Relaxed structures: Sn2GeC

Biaxial strain was applied to Sn2GeC in the (001) plane. Positive strain is tensile. Indices refer to the conventional cell of the ordered crystal (P-4m2). The atoms and the rest of the lattice relaxed, so that the only stress is the imposed one.

Sn2GeC (P-4m2), -2% biaxial strain in the (001) plane, relaxed in r2SCAN (VASP):
{"group": "P-4m2", "cell": {"a": 3.855, "c": 5.76}, "sites": [["C", "1c", 0.5, 0.5, 0.5], ["Ge", "1a", 0, 0, 0], ["Sn", "2g", 0, 0.5, 0.7091]]}

Sn2GeC (P-4m2), -2% biaxial strain in the (001) plane, relaxed in PBEsol (Quantum ESPRESSO):
{"group": "P-4m2", "cell": {"a": 3.827, "c": 5.779}, "sites": [["C", "1c", 0.5, 0.5, 0.5], ["Ge", "1a", 0, 0, 0], ["Sn", "2g", 0, 0.5, 0.7066]]}

Sn2GeC (P-4m2), -2% biaxial strain in the (001) plane, relaxed in PBE (GPAW):
{"group": "P-4m2", "cell": {"a": 3.874, "c": 5.881}, "sites": [["C", "1c", 0.5, 0.5, 0.5], ["Ge", "1a", 0, 0, 0], ["Sn", "2g", 0, 0.5, 0.7054]]}

Sn2GeC (P-4m2), -1% biaxial strain in the (001) plane, relaxed in r2SCAN (VASP):
{"group": "P-4m2", "cell": {"a": 3.894, "c": 5.709}, "sites": [["C", "1c", 0.5, 0.5, 0.5], ["Ge", "1a", 0, 0, 0], ["Sn", "2g", 0, 0.5, 0.7094]]}

Sn2GeC (P-4m2), -1% biaxial strain in the (001) plane, relaxed in PBEsol (Quantum ESPRESSO):
{"group": "P-4m2", "cell": {"a": 3.866, "c": 5.725}, "sites": [["C", "1c", 0.5, 0.5, 0.5], ["Ge", "1a", 0, 0, 0], ["Sn", "2g", 0, 0.5, 0.7067]]}

Sn2GeC (P-4m2), -1% biaxial strain in the (001) plane, relaxed in PBE (GPAW):
{"group": "P-4m2", "cell": {"a": 3.914, "c": 5.821}, "sites": [["C", "1c", 0.5, 0.5, 0.5], ["Ge", "1a", 0, 0, 0], ["Sn", "2g", 0, 0.5, 0.7059]]}

Sn2GeC (P-4m2), +1% biaxial strain in the (001) plane, relaxed in r2SCAN (VASP):
{"group": "P-4m2", "cell": {"a": 3.973, "c": 5.614}, "sites": [["C", "1c", 0.5, 0.5, 0.5], ["Ge", "1a", 0, 0, 0], ["Sn", "2g", 0, 0.5, 0.7093]]}

Sn2GeC (P-4m2), +1% biaxial strain in the (001) plane, relaxed in PBEsol (Quantum ESPRESSO):
{"group": "P-4m2", "cell": {"a": 3.944, "c": 5.613}, "sites": [["C", "1c", 0.5, 0.5, 0.5], ["Ge", "1a", 0, 0, 0], ["Sn", "2g", 0, 0.5, 0.7072]]}

Sn2GeC (P-4m2), +1% biaxial strain in the (001) plane, relaxed in PBE (GPAW):
{"group": "P-4m2", "cell": {"a": 3.993, "c": 5.709}, "sites": [["C", "1c", 0.5, 0.5, 0.5], ["Ge", "1a", 0, 0, 0], ["Sn", "2g", 0, 0.5, 0.7066]]}

Sn2GeC (P-4m2), +2% biaxial strain in the (001) plane, relaxed in r2SCAN (VASP):
{"group": "P-4m2", "cell": {"a": 4.012, "c": 5.567}, "sites": [["C", "1c", 0.5, 0.5, 0.5], ["Ge", "1a", 0, 0, 0], ["Sn", "2g", 0, 0.5, 0.7092]]}

Sn2GeC (P-4m2), +2% biaxial strain in the (001) plane, relaxed in PBEsol (Quantum ESPRESSO):
{"group": "P-4m2", "cell": {"a": 3.983, "c": 5.558}, "sites": [["C", "1c", 0.5, 0.5, 0.5], ["Ge", "1a", 0, 0, 0], ["Sn", "2g", 0, 0.5, 0.7073]]}

Sn2GeC (P-4m2), +2% biaxial strain in the (001) plane, relaxed in PBE (GPAW):
{"group": "P-4m2", "cell": {"a": 4.032, "c": 5.656}, "sites": [["C", "1c", 0.5, 0.5, 0.5], ["Ge", "1a", 0, 0, 0], ["Sn", "2g", 0, 0.5, 0.7068]]}

Sn2GeC (P-4m2), +2% biaxial strain in the (001) plane, other dimensions held, relaxed in r2SCAN (VASP):
{"group": "P-4m2", "cell": {"a": 4.012, "c": 5.662}, "sites": [["C", "1c", 0.5, 0.5, 0.5], ["Ge", "1a", 0, 0, 0], ["Sn", "2g", 0, 0.5, 0.7098]]}

Sn2GeC (P-4m2), +2% biaxial strain in the (001) plane, other dimensions held, relaxed in PBEsol (Quantum ESPRESSO):
{"group": "P-4m2", "cell": {"a": 3.983, "c": 5.671}, "sites": [["C", "1c", 0.5, 0.5, 0.5], ["Ge", "1a", 0, 0, 0], ["Sn", "2g", 0, 0.5, 0.7077]]}

Sn2GeC (P-4m2), +2% biaxial strain in the (001) plane, other dimensions held, relaxed in PBE (GPAW):
{"group": "P-4m2", "cell": {"a": 4.032, "c": 5.765}, "sites": [["C", "1c", 0.5, 0.5, 0.5], ["Ge", "1a", 0, 0, 0], ["Sn", "2g", 0, 0.5, 0.7069]]}
